Relaxed structures: ZrTi5Fe4Cu2

In ZrTi5Fe4Cu2, every Zr atom was replaced by Sc, Hf or Ta. Each began in the structure of ZrTi5Fe4Cu2, and the atoms and the lattice relaxed within its symmetry.

ScTi5Fe4Cu2 (I4/mmm), relaxed in PBEsol (GPAW):
{"group": "I4/mmm", "cell": {"a": 4.179, "c": 18.324}, "sites": [["Cu", "4d", 0, 0.5, 0.25], ["Fe", "8g", 0, 0.5, 0.0861], ["Sc", "2b", 0, 0, 0.5], ["Ti", "2a", 0, 0, 0], ["Ti", "4e", 0, 0, 0.1605], ["Ti", "4e", 0, 0, 0.3381]]}

HfTi5Fe4Cu2 (I4/mmm), relaxed in PBEsol (GPAW):
{"group": "I4/mmm", "cell": {"a": 4.188, "c": 18.394}, "sites": [["Cu", "4d", 0, 0.5, 0.25], ["Fe", "8g", 0, 0.5, 0.0853], ["Hf", "2b", 0, 0, 0.5], ["Ti", "2a", 0, 0, 0], ["Ti", "4e", 0, 0, 0.1616], ["Ti", "4e", 0, 0, 0.3368]]}

TaTi5Fe4Cu2 (I4/mmm), relaxed in PBEsol (GPAW):
{"group": "I4/mmm", "cell": {"a": 4.156, "c": 18.385}, "sites": [["Cu", "4d", 0, 0.5, 0.25], ["Fe", "8g", 0, 0.5, 0.0819], ["Ta", "2b", 0, 0, 0.5], ["Ti", "2a", 0, 0, 0], ["Ti", "4e", 0, 0, 0.1616], ["Ti", "4e", 0, 0, 0.3377]]}
